Relaxed structures: Sr3NiPtO6

One point defect at a time was put into Sr3NiPtO6: Sr vacancy; Pt interstitial; F interstitial. The perfect cell has 44 atoms. Its lattice was held, and the atoms relaxed.

Sr3NiPtO6 (R-3c), spin-polarized, relaxed in r2SCAN:
{"group": "R-3c", "cell": {"a": 9.58, "c": 11.199}, "sites": [["Ni", "6a", 0, 0, 0.25], ["O", "36f", 0.0255, 0.1741, 0.8851], ["Pt", "6b", 0, 0, 0], ["Sr", "18e", 0, 0.3647, 0.75]]}

A neutral Sr vacancy in Sr3NiPtO6 (R-3c), 44-atom cell, spin-polarized, relaxed in r2SCAN:
{"group": "C2", "cell": {"a": 15.923, "b": 9.58, "c": 9.292, "beta": 123.14}, "sites": [["Ni", "2a", 0, 0.6178, 0], ["Ni", "2b", 0, 0.1165, 0.5], ["Ni", "4c", 0.2485, 0.1242, 0.2517], ["O", "4c", 0.0161, 0.1851, 0.7142], ["O", "4c", 0.0193, 0.6874, 0.2415], ["O", "4c", 0.0773, 0.9667, 0.4612], ["O", "4c", 0.0808, 0.4708, 0.9548], ["O", "4c", 0.111, 0.5298, 0.6669], ["O", "4c", 0.1137, 0.0189, 0.1811], ["O", "4c", 0.1405, 0.7282, 0.0768], ["O", "4c", 0.147, 0.2218, 0.5899], ["O", "4c", 0.1693, 0.7944, 0.7923], ["O", "4c", 0.1813, 0.2753, 0.3072], ["O", "4c", 0.23, 0.5557, 0.503], ["O", "4c", 0.2308, 0.07, 0.0172], ["Pt", "4c", 0.125, 0.6304, 0.8722], ["Pt", "4c", 0.1272, 0.1225, 0.3814], ["Sr", "2b", 0, 0.7566, 0.5], ["Sr", "4c", 0.0658, 0.436, 0.3711], ["Sr", "4c", 0.0663, 0.9547, 0.8923], ["Sr", "4c", 0.1804, 0.31, 0.8684], ["Sr", "4c", 0.1818, 0.8039, 0.362], ["Sr", "4c", 0.2458, 0.4878, 0.244]]}

A neutral Sr vacancy in Sr3NiPtO6 (R-3c), 44-atom cell, spin-polarized, relaxed in PBEsol:
{"group": "C2", "cell": {"a": 15.914, "b": 9.479, "c": 9.261, "beta": 123.67}, "sites": [["Ni", "2a", 0, 0.6152, 0], ["Ni", "2b", 0, 0.1178, 0.5], ["Ni", "4c", 0.2491, 0.1268, 0.2512], ["O", "4c", 0.0153, 0.1868, 0.7169], ["O", "4c", 0.0182, 0.6916, 0.2381], ["O", "4c", 0.077, 0.4718, 0.9516], ["O", "4c", 0.0779, 0.9649, 0.458], ["O", "4c", 0.1083, 0.5314, 0.6646], ["O", "4c", 0.1127, 0.0216, 0.1782], ["O", "4c", 0.1418, 0.7247, 0.0801], ["O", "4c", 0.1494, 0.2219, 0.5913], ["O", "4c", 0.1727, 0.791, 0.7958], ["O", "4c", 0.1828, 0.2763, 0.3088], ["O", "4c", 0.2297, 0.5541, 0.5049], ["O", "4c", 0.2319, 0.0646, 0.0171], ["Pt", "4c", 0.1248, 0.6295, 0.873], ["Pt", "4c", 0.1277, 0.1231, 0.3808], ["Sr", "2b", 0, 0.7599, 0.5], ["Sr", "4c", 0.0664, 0.9564, 0.8927], ["Sr", "4c", 0.067, 0.4365, 0.3753], ["Sr", "4c", 0.1788, 0.308, 0.8647], ["Sr", "4c", 0.181, 0.8044, 0.3608], ["Sr", "4c", 0.2463, 0.4872, 0.2456]]}

A neutral Pt interstitial in Sr3NiPtO6 (R-3c), 44-atom cell, spin-polarized, relaxed in r2SCAN:
45
Lattice="0 5.5312 7.4658 4.7902 2.7656 -7.4658 -4.7902 2.7656 -7.4658" pbc="T T T"
Ni -0.855 5.535 -12.166
O -0.994 4.29 -10.599
O -0.75 6.951 -10.589
O 1.656 5.336 -10.225
Pt -0.073 5.546 -9.272
O -1.686 5.756 -8.095
O 0.513 4.136 -7.975
O 0.877 6.794 -8
O -3.134 2.97 -6.641
Sr 1.77 8.616 -6.564
Sr -3.466 5.469 -6.522
Ni 0.069 5.563 -6.511
O 3.796 4.015 -6.267
O -0.75 9.652 -6.276
O -1.412 5.316 -5.111
O 1.121 4.35 -5.015
O 0.669 7.028 -5.009
Pt -3.302 2.77 -4.7
Sr -0.721 2.77 -4.7
Sr 3.083 5.854 -4.658
Sr -1.707 7.982 -4.742
Pt 0.061 5.562 -3.753
Sr 1.325 8.367 -2.877
Sr -3.02 5.221 -2.836
Sr 1.732 3.077 -2.674
O -0.545 4.118 -2.463
O -0.974 6.757 -2.523
O 1.535 5.818 -2.424
O 0.513 1.403 -1.425
O -3.913 7.043 -1.4
O 3.104 8.08 -1.305
Sr -1.724 8.532 -1.072
Ni 0.024 5.535 -0.967
Sr 3.481 5.535 -0.967
Sr -1.724 2.539 -0.862
Pt 4.718 8.291 -0.127
O 1.535 5.253 0.49
O -0.545 6.953 0.529
O -0.974 4.314 0.589
Sr 1.732 7.994 0.74
Pt 0.061 5.508 1.819
O 0.669 4.043 3.075
O 1.121 6.721 3.081
O -1.412 5.755 3.177
Ni 0.069 5.508 4.577

A neutral Pt interstitial in Sr3NiPtO6 (R-3c), 44-atom cell, spin-polarized, relaxed in PBEsol:
45
Lattice="0 5.4726 7.4717 4.7394 2.7363 -7.4717 -4.7394 2.7363 -7.4717" pbc="T T T"
Ni -0.882 5.477 -12.175
O -0.987 4.252 -10.615
O -0.746 6.882 -10.598
O 1.638 5.298 -10.237
Pt -0.087 5.492 -9.28
O -1.726 5.679 -8.158
O 0.51 4.114 -7.971
O 0.84 6.727 -7.992
O -3.102 2.92 -6.642
Sr 1.752 8.514 -6.571
Sr -3.405 5.414 -6.539
Ni 0.162 5.505 -6.493
O 3.752 3.965 -6.264
O -0.746 9.544 -6.28
O -1.367 5.29 -5.152
O 1.101 4.299 -5.014
O 0.71 6.956 -4.995
Pt -3.283 2.74 -4.703
Sr -0.727 2.74 -4.703
Sr 3.074 5.779 -4.66
Sr -1.665 7.91 -4.747
Pt 0.061 5.509 -3.756
Sr 1.334 8.275 -2.868
Sr -2.988 5.176 -2.836
Sr 1.693 3.039 -2.693
O -0.575 4.086 -2.474
O -0.954 6.711 -2.534
O 1.509 5.732 -2.417
O 0.51 1.367 -1.436
O -3.9 6.963 -1.415
O 3.013 8.01 -1.249
Sr -1.709 8.445 -1.07
Ni 0.02 5.477 -0.968
Sr 3.42 5.477 -0.968
Sr -1.709 2.508 -0.865
Pt 4.652 8.197 -0.127
O 1.509 5.221 0.482
O -0.575 6.867 0.539
O -0.954 4.242 0.599
Sr 1.693 7.915 0.757
Pt 0.061 5.445 1.82
O 0.71 3.997 3.06
O 1.101 6.654 3.078
O -1.367 5.663 3.217
Ni 0.162 5.449 4.558

A neutral F interstitial in Sr3NiPtO6 (R-3c), 44-atom cell, spin-polarized, relaxed in r2SCAN:
45
Lattice="0 5.5312 7.4658 4.7902 2.7656 -7.4658 -4.7902 2.7656 -7.4658" pbc="T T T"
Ni -0.285 5.663 -12.052
O -0.938 4.308 -10.647
O -0.764 6.952 -10.504
O 1.661 5.24 -10.369
Pt -0.025 5.517 -9.29
O -1.647 5.727 -8.135
O 0.566 4.123 -7.97
O 0.896 6.739 -7.976
Sr -3.464 5.516 -6.597
Sr 1.736 2.501 -6.523
O -3.031 2.769 -6.53
Ni 0.106 5.522 -6.503
Sr 1.781 8.564 -6.537
O 3.82 3.96 -6.192
O -0.564 9.635 -6.153
O -1.361 5.428 -5.168
O 1.022 4.342 -5.021
O 0.709 7.009 -4.971
Sr -1.472 2.848 -4.677
F -3.636 4.244 -4.686
Sr -1.721 8.036 -4.688
Sr 3.112 5.815 -4.648
Pt 0.043 5.563 -3.743
Sr 1.686 3.033 -2.801
Sr 1.324 8.325 -2.792
Sr -3.034 5.271 -2.723
O -0.604 4.126 -2.46
O -0.956 6.784 -2.502
O 1.499 5.756 -2.375
O 0.552 1.386 -1.348
O -3.9 7.033 -1.328
O 3.177 8.096 -1.223
Sr -1.725 8.545 -1.021
Sr -1.73 2.49 -0.9
Ni 0.02 5.539 -0.935
Sr 3.468 5.522 -0.91
Pt -4.777 8.26 -0.023
O -0.517 6.921 0.486
O -0.927 4.286 0.598
O 1.573 5.305 0.611
Pt 0.022 5.554 1.865
O 0.969 6.804 3.124
O 0.591 4.187 3.223
O -1.518 5.797 3.154
Ni -0.009 5.563 4.641

A neutral F interstitial in Sr3NiPtO6 (R-3c), 44-atom cell, spin-polarized, relaxed in PBEsol:
45
Lattice="0 5.4726 7.4717 4.7394 2.7363 -7.4717 -4.7394 2.7363 -7.4717" pbc="T T T"
Ni -0.35 5.583 -12.071
O -0.913 4.274 -10.681
O -0.771 6.897 -10.498
O 1.686 5.204 -10.345
Pt -0.024 5.462 -9.305
O -1.664 5.644 -8.185
O 0.583 4.077 -7.991
O 0.859 6.666 -7.97
Sr -3.404 5.445 -6.608
Sr 1.711 2.483 -6.533
O -2.97 2.731 -6.534
Ni 0.141 5.451 -6.509
Sr 1.766 8.461 -6.546
O 3.774 3.925 -6.201
O -0.567 9.546 -6.138
O -1.341 5.401 -5.19
O 0.984 4.28 -5.022
O 0.737 6.934 -4.968
Sr -1.479 2.825 -4.672
F -3.626 4.206 -4.687
Sr 3.097 5.738 -4.653
Sr -1.7 7.962 -4.693
Pt 0.041 5.513 -3.747
Sr 1.653 2.997 -2.81
Sr 1.324 8.246 -2.798
Sr -3.007 5.22 -2.724
O -0.93 6.751 -2.526
O -0.621 4.111 -2.445
O 1.473 5.673 -2.362
O 0.562 1.339 -1.371
O -3.864 6.923 -1.303
O 3.15 8.021 -1.232
Sr -1.71 8.448 -1.027
Sr -1.697 2.471 -0.893
Ni 0.037 5.481 -0.938
Sr 3.424 5.455 -0.908
Pt -4.722 8.168 -0.017
O -0.531 6.802 0.456
O -0.889 4.199 0.623
O 1.567 5.269 0.619
Pt 0.026 5.494 1.87
O 0.932 6.776 3.103
O -1.499 5.71 3.16
O 0.612 4.18 3.261
Ni -0.043 5.5 4.661
